Relaxed structures: Ga6N5As

One point defect at a time was put into Ga6N5As: N vacancy (site 2 of 5); N vacancy (site 4 of 5); Ga vacancy (site 6 of 6). The perfect cell has 36 atoms. Its lattice was held, and the atoms relaxed.

A neutral N vacancy (site 2 of 5) in Ga6N5As (P3m1), 36-atom cell, relaxed in PBEsol (VASP):
{"group": "P31m", "cell": {"a": 5.661, "c": 16.711}, "sites": [["As", "3c", 0, 0.7223, 0.0463], ["Ga", "1a", 0, 0, 0.3525], ["Ga", "1a", 0, 0, 0.663], ["Ga", "1a", 0, 0, 0.9062], ["Ga", "2b", "1/3", "2/3", 0.3533], ["Ga", "2b", "1/3", "2/3", 0.6614], ["Ga", "2b", "1/3", "2/3", 0.9692], ["Ga", "3c", 0, 0.6567, 0.8167], ["Ga", "3c", 0, 0.6645, 0.1977], ["Ga", "3c", 0, 0.6675, 0.5075], ["N", "1a", 0, 0, 0.2338], ["N", "1a", 0, 0, 0.5446], ["N", "2b", "1/3", "2/3", 0.2349], ["N", "2b", "1/3", "2/3", 0.5436], ["N", "2b", "1/3", "2/3", 0.8538], ["N", "3c", 0, 0.6653, 0.6985], ["N", "3c", 0, 0.6673, 0.3894]]}

A neutral N vacancy (site 4 of 5) in Ga6N5As (P3m1), 36-atom cell, relaxed in PBEsol (VASP):
{"group": "P31m", "cell": {"a": 5.661, "c": 16.711}, "sites": [["As", "3c", 0, 0.6653, 0.0482], ["Ga", "1a", 0, 0, 0.3529], ["Ga", "1a", 0, 0, 0.6479], ["Ga", "1a", 0, 0, 0.9662], ["Ga", "2b", "1/3", "2/3", 0.3552], ["Ga", "2b", "1/3", "2/3", 0.6576], ["Ga", "2b", "1/3", "2/3", 0.9648], ["Ga", "3c", 0, 0.666, 0.2002], ["Ga", "3c", 0, 0.6693, 0.8108], ["Ga", "3c", 0, 0.6749, 0.5089], ["N", "1a", 0, 0, 0.2331], ["N", "1a", 0, 0, 0.8507], ["N", "2b", "1/3", "2/3", 0.2346], ["N", "2b", "1/3", "2/3", 0.5411], ["N", "2b", "1/3", "2/3", 0.8491], ["N", "3c", 0, 0.6689, 0.3887], ["N", "3c", 0, 0.6691, 0.6943]]}

A neutral Ga vacancy (site 6 of 6) in Ga6N5As (P3m1), 36-atom cell, relaxed in PBEsol (VASP) (doubtful: the result may have an error that comes from the set-up or the analysis):
{"group": "P31m", "cell": {"a": 5.661, "c": 16.711}, "sites": [["As", "3c", 0, 0.7281, 0.0457], ["Ga", "1a", 0, 0, 0.3514], ["Ga", "1a", 0, 0, 0.6623], ["Ga", "2b", "1/3", "2/3", 0.3516], ["Ga", "2b", "1/3", "2/3", 0.6601], ["Ga", "2b", "1/3", "2/3", 0.9669], ["Ga", "3c", 0, 0.6659, 0.1958], ["Ga", "3c", 0, 0.6672, 0.5062], ["Ga", "3c", 0, 0.6775, 0.8154], ["N", "1a", 0, 0, 0.2328], ["N", "1a", 0, 0, 0.5426], ["N", "1a", 0, 0, 0.847], ["N", "2b", "1/3", "2/3", 0.2321], ["N", "2b", "1/3", "2/3", 0.5414], ["N", "2b", "1/3", "2/3", 0.8526], ["N", "3c", 0, 0.6634, 0.6963], ["N", "3c", 0, 0.6668, 0.3871]]}
